Pb2Zr2N3F3 (Pmmm)

Pb2Zr2N3F3 was derived from Pb2Zr2N3Cl3 (Pmm2; itself made from PbTiO3 by substitution) by replacing Cl by F.

The DFT code relaxed the cell in PBE, with the DFT code's soft PAW datasets, plane waves to 420 eV, Gaussian smearing of 0.1 eV. A copy was also relaxed with the machine-learned potential PET-MAD-S 1.6.

Computing times, on virtual CPUs of a shared Intel Xeon (Granite Rapids) server
Method | k-points | One run
PBE | 6×3×7 | 95 s on 1 CPU
r2SCAN | 6×3×7 | 69 s on 1 CPU
PET-MAD-S 1.6 | n/a | under 1 s on 1 CPU
One run is the wall time to compute the 10-atom cell from scratch, at fixed geometry with those k-points, plus any analysis of its bands, orbitals and charges, which differs between methods.

The cell's proportions changed by 36% as it relaxed. A machine-learned potential finds that this structure, once disturbed, distorts and gains at least 114 meV per atom.

The crystal is orthorhombic (Pmmm). Its primitive cell in extended XYZ format, in Å:
10
Lattice="4.1344 0 0 0 8.7682 0 0 0 4.2542" pbc="T T T"
N 2.067 1.987 4.092
N 2.067 4.384 1.965
N 2.067 6.782 4.092
F 2.067 0 1.965
F 0 1.873 1.965
F 0 6.895 1.965
Zr 2.067 2.329 1.965
Zr 2.067 6.439 1.965
Pb 0 0 4.092
Pb 0 4.384 4.092

Formation energy (eV/atom): PBE gives −1.478, PET-MAD-S 1.6 gives −1.742
Volume per atom (Å³): PBE gives 15.42, PET-MAD-S 1.6 gives 15.08
Bulk modulus (GPa): PET-MAD-S 1.6 gives 125

It has no band gap in PBE.

At 0 K, PET-MAD-S 1.6 finds it unstable, with imaginary vibration at the zone centre (down to 188i cm⁻¹).